Relaxed structures: ScGe2SbTe5

In ScGe2SbTe5, every Sc atom was replaced by Ga, Y, In or Bi. Each began in the structure of ScGe2SbTe5, and the atoms and the lattice relaxed within its symmetry.

YGe2SbTe5 (P3m1), relaxed in rVV10:
{"group": "P3m1", "cell": {"a": 4.348, "c": 17.421}, "sites": [["Ge", "1b", "1/3", "2/3", 0.8932], ["Ge", "1c", "2/3", "1/3", 0.096], ["Sb", "1a", 0, 0, 0.676], ["Te", "1a", 0, 0, 0.0049], ["Te", "1b", "1/3", "2/3", 0.2091], ["Te", "1b", "1/3", "2/3", 0.5798], ["Te", "1c", "2/3", "1/3", 0.4183], ["Te", "1c", "2/3", "1/3", 0.803], ["Y", "1a", 0, 0, 0.3197]]}

BiGe2SbTe5 (P3m1), relaxed in rVV10:
{"group": "P3m1", "cell": {"a": 4.376, "c": 17.429}, "sites": [["Bi", "1a", 0, 0, 0.319], ["Ge", "1b", "1/3", "2/3", 0.8977], ["Ge", "1c", "2/3", "1/3", 0.0979], ["Sb", "1a", 0, 0, 0.6827], ["Te", "1a", 0, 0, 0.9988], ["Te", "1b", "1/3", "2/3", 0.1964], ["Te", "1b", "1/3", "2/3", 0.5846], ["Te", "1c", "2/3", "1/3", 0.4221], ["Te", "1c", "2/3", "1/3", 0.8008]]}

YGe2SbTe5 (P3m1), held on the lattice of ScGe2SbTe5, relaxed in rVV10:
{"group": "P3m1", "cell": {"a": 4.284, "c": 17.28}, "sites": [["Ge", "1b", "1/3", "2/3", 0.8932], ["Ge", "1c", "2/3", "1/3", 0.0963], ["Sb", "1a", 0, 0, 0.6754], ["Te", "1a", 0, 0, 0.0045], ["Te", "1b", "1/3", "2/3", 0.209], ["Te", "1b", "1/3", "2/3", 0.5778], ["Te", "1c", "2/3", "1/3", 0.4209], ["Te", "1c", "2/3", "1/3", 0.8025], ["Y", "1a", 0, 0, 0.3204]]}
